Computed properties of As7PS12 (Pm)

As7PS12 was built from Sb2S3 (Pmn21) by replacing 12.5% of the Sb by P in an ordered pattern, then replacing Sb by As.

How was it computed?
We optimised the atoms and lattice with plane-wave HSE06+D3 in VASP, keeping the symmetry. We then ran G0W0@PBEsol (VASP) on the result.

Computing times, on virtual CPUs of a shared AMD EPYC server
Method | k-points | One run
HSE06+D3 (VASP) | 4×1×1 | not given
r2SCAN+D3(BJ) (VASP) | 6×2×2 | not given
B3LYP (PySCF) | 3×1×1 | 35 min on 1 CPU
G0W0@PBEsol (VASP) | 5×2×2 | not given
One run is the wall time to compute the 20-atom cell from scratch, at fixed geometry with those k-points, plus any analysis of its bands, orbitals and charges, which differs between methods. Semilocal runs correct the energies, forces and stresses of HSE06+D3 (VASP) for a coarse k-mesh, and a single run's time leaves them out.

A machine-learned potential finds that this structure, once disturbed, distorts and gains at least 7 meV per atom. The G0W0@PBEsol k-mesh misses a band edge, which was reached by a step of 0.19 eV along the r2SCAN+D3(BJ) bands. HSE06+D3 (VASP): In tests on layered crystals, this functional mostly had a layer's own lattice within 1%, but put the layers 2 to 3% too far apart. The HSE06+D3 k-mesh is coarse, which can put its gap about 0.1 eV off.

Where are the atoms?
The crystal is monoclinic (Pm). Its primitive cell in fractional coordinates:
a, b, c = 3.484, 11.242, 11.124 Å; α, β, γ = 89.62°, 90°, 90°
S 0 0.1149 0.3986
S 0.5 0.8863 0.9036
S 0 0.2999 0.0837
S 0.5 0.6954 0.5842
S 0 0.4479 0.7804
S 0.5 0.5495 0.2819
S 0 0.6184 0.0307
S 0.5 0.3763 0.5324
S 0 0.8021 0.3498
S 0.5 0.1946 0.8586
S 0 0.9492 0.6513
S 0.5 0.0602 0.144
P 0 0.1284 0.0117
As 0.5 0.8787 0.507
As 0 0.2972 0.6451
As 0.5 0.6978 0.1424
As 0 0.6192 0.4277
As 0.5 0.3796 0.9262
As 0 0.804 0.7947
As 0.5 0.2005 0.2907

What does the calculation predict?
Property | HSE06+D3 | G0W0@PBEsol
Band gap (eV) | 1.72 | 1.55
Volume per atom (Å³) | 21.79 | n/a

In HSE06+D3 the gap is indirect. Rev-vdW-DF2 in the program VASP disagrees on the band gap, giving 1.01 eV. The hybrid B3LYP in the program PySCF disagrees on the band gap, giving 2.25 eV. The machine-learned potential SevenNet-0+D3(BJ) has no result, as it relaxes the crystal to another structure.